Computed properties of SrCoNiP2 (I-4m2)

The starting structure is a calculated one from the Alexandria database (agm005021641).

Structure relaxed by PBEsol in our DFT code. Also run on that structure: the hybrid HSE06 (our DFT code) and OFR2 (VASP). Relaxed separately: the machine-learned potential MACE-MPA-0.

Computing times, on virtual CPUs of a shared AMD EPYC server
Method | k-points | One run
PBEsol (our DFT code) | 10×10×10 | 83 s on 1 CPU
OFR2 (VASP) | 10×10×10 | not given
HSE06 (our DFT code) | 10×10×10 | 1.7 min on 12 CPUs
HSEsol (our DFT code) | 10×10×10 | 87 s on 12 CPUs
HSE06 (VASP) | 10×10×10 | not given
MACE-MPA-0 | n/a | under 1 s on 1 CPU
PBEsol+DMFT (w2dynamics) | 10×10×10 | not given
One run is the wall time to compute the 5-atom cell from scratch, at fixed geometry with those k-points, plus any analysis of its bands, orbitals and charges, which differs between methods. HSE06 (VASP) takes its exact exchange from every second k-point along each axis. DMFT's k-points and times are for primitive cells, which can have fewer atoms, and one run covers its bands and all the iterations of its loop.

The formation energy's elemental references include orthorhombic P. HSE06 tends to make a metal's bands too wide and its moments too large, so a GGA is often nearer to measurement. OFR2 is an orbital-free form of r2SCAN, made for metals, which takes the density's Laplacian in place of the kinetic energy density. The density of states is a broadened average over interpolated bands, and can be 20% or more from the value at the Fermi level itself. The spins were started parallel, and another order may lie lower.

The crystal is tetragonal (I-4m2). Its primitive cell in POSCAR format:
SrCoNiP2
1.0
-3.7978 0 0
0 3.7978 0
1.8989 -1.8989 -5.5663
P Co Ni Sr
2 1 1 1
Direct
0.6491 0.6491 0.2982
0.3509 0.3509 0.7018
0.25 0.75 0.5
0.75 0.25 0.5
0 0 0

At 0 K, PBEsol finds no imaginary vibration at the zone centre.

Property | Method and value
Formation energy (eV/atom) | PBEsol gives −0.862, MACE-MPA-0 gives −0.808
Spin moment per atom (μB) | PBEsol gives 0.06, HSE06 gives 0.37, OFR2 gives 0.20
Volume per atom (Å³) | PBEsol gives 16.06, MACE-MPA-0 gives 16.95
Bulk modulus (GPa) | PBEsol gives 87, MACE-MPA-0 gives 71
Density of states at E_F (states/eV per atom) | PBEsol gives 0.83, HSE06 gives 0.35, OFR2 gives 0.76
Shear modulus (GPa) | PBEsol gives 42, MACE-MPA-0 gives 32
Debye temperature from elasticity (K) | PBEsol gives 361, MACE-MPA-0 gives 322

It has no band gap in PBEsol, and the states at the Fermi level are mainly Co d and Ni d. It has none in HSE06 or HSEsol either. Dynamical mean-field theory (PBEsol+DMFT in w2dynamics; U = 7.3 eV and J = 0.88 eV on Co d; U = 8.5 eV and J = 0.93 eV on Ni d; a static U of 2 eV on P p) describes the paramagnet at 600 K. Such results depend on U and J, and some true Mott insulators stay metals. The paramagnet is a Fermi liquid. It has a mass enhancement of 1.3 and no large unscreened d moment.